Relaxed structures: BiSF

Sheets with different numbers of (001) layers were taken from layered BiSF, stacked as in the bulk. Indices refer to the conventional cell of the ordered crystal (Pnma). Each sheet stands free in vacuum, and its atoms and in-plane lattice relaxed.

BiSF (Pnma), relaxed in rVV10:
{"group": "Pnma", "cell": {"a": 6.776, "b": 3.981, "c": 8.685}, "sites": [["Bi", "4c", 0.2448, 0.25, 0.9109], ["F", "4c", 0.1322, 0.25, 0.5471], ["S", "4c", 0.0313, 0.25, 0.1742]]}

A sheet of BiSF (Pnma), 1 layer, relaxed in rVV10:
6
Lattice="4.0782 0 0 0 6.6425 0 0 0 16.0255" pbc="T T F"
S 1.02 0.154 6.39
Bi 3.059 5.114 7.437
F 3.059 2.486 7.671
F 1.02 4.157 8.355
Bi 1.02 1.528 8.589
S 3.059 6.489 9.636

A sheet of BiSF (Pnma), 2 layers, relaxed in rVV10:
12
Lattice="4.0153 0 0 0 6.7194 0 0 0 20.3677" pbc="T T F"
S 1.004 0.193 6.418
Bi 3.011 5.234 7.28
F 3.011 2.416 7.621
F 1.004 4.136 8.3
Bi 1.004 1.701 8.689
S 3.011 6.476 9.556
S 3.011 3.117 10.812
Bi 1.004 5.061 11.678
F 1.004 0.777 12.068
F 3.011 5.776 12.747
Bi 3.011 1.874 13.087
S 1.004 3.553 13.95

A sheet of BiSF (Pnma), 3 layers, relaxed in rVV10:
18
Lattice="3.9989 0 0 0 6.7357 0 0 0 24.7099" pbc="T T F"
S 1 0.24 6.402
Bi 2.999 5.296 7.275
F 2.999 2.485 7.587
F 1 4.221 8.337
Bi 1 1.754 8.671
S 2.999 6.563 9.537
S 2.999 3.141 10.835
Bi 1 5.019 11.575
F 1 0.878 11.985
F 2.999 5.858 12.725
Bi 2.999 1.716 13.135
S 1 3.595 13.875
S 1 0.173 15.173
Bi 2.999 4.982 16.039
F 2.999 2.515 16.373
F 1 4.251 17.123
Bi 1 1.44 17.435
S 2.999 6.496 18.308
